Computed properties of In4Al4AsP5Sb2 (P1)

This crystal was built from Ga2Al2P3Sb (Cm; itself made from AlP by substitution) by replacing Ga by In, then replacing 16.7% of the P by As in an ordered pattern.

How was it computed?
We optimised the atoms and lattice with plane-wave HSE06 in our DFT code. For comparison we relaxed it with r2SCAN (our DFT code).

Computing times, on virtual CPUs of a shared AMD EPYC server
Method | k-points | One run
HSE06 (our DFT code) | 4×4×4 | 1.7 min on 6 CPUs
HSE06 (VASP) | 2×2×2 | not given
r2SCAN (our DFT code) | 4×4×4 | 3.8 min on 1 CPU
mTASK (VASP) | 4×4×4 | not given
HISS (our DFT code) | 2×2×2 | 93 s on 1 CPU
One run is the wall time to compute the 16-atom cell from scratch, at fixed geometry with those k-points, plus any analysis of its bands, orbitals and charges, which differs between methods. Semilocal runs correct the energies, forces and stresses of HSE06 (VASP) for a coarse k-mesh, and a single run's time leaves them out.

Spin-orbit coupling is left out of the properties listed below, though the crystal holds Sb. The formation energy's elemental references include orthorhombic P.

Where are the atoms?
The crystal is triclinic (P1). Its primitive cell in POSCAR format:
In4Al4AsP5Sb2
1.0
-6.8588 2.067 0.0123
0 8.2679 0.0001
1.2597 -4.134 -7.1082
Al As P In Sb
4 1 5 4 2
Direct
0.0038 0.9943 0.4785
0.0044 0.4822 0.4785
0.5002 0.751 0.2517
0.5089 0.2496 0.2541
0.8659 0.6993 0.3315
0.8666 0.1972 0.3276
0.3977 0.9436 0.0844
0.4003 0.4414 0.0847
0.3542 0.9297 0.5343
0.3558 0.4267 0.5335
0.0195 0.011 0.0314
0.0231 0.5089 0.03
0.4709 0.253 0.741
0.4675 0.7528 0.7398
0.8812 0.18 0.7995
0.88 0.6791 0.7995

What does the calculation predict?
Property | HSE06 | r2SCAN
Band gap (eV) | 0.97 | 0.69
Formation energy (eV/atom) | −0.408 | −0.427
Volume per atom (Å³) | 25.18 | 25.25

In HSE06 the gap is direct in this ordered cell; the valence edge is mainly Sb p; the conduction edge is mainly P s and In s. mTASK in the program VASP disagrees on the band gap, giving 1.39 eV. PBEsol in our DFT code disagrees on the band gap, giving 0.27 eV. The tight-binding model GFN1-xTB has no result, as it failed a test of convergence.

What is known of its stability?
At 0 K, PBEsol in our DFT code finds no imaginary vibration at the zone centre. Its HSE06 energy of mixing from In2Al2P3Sb and In2Al2As3Sb in the Cm structure is +5 meV/atom.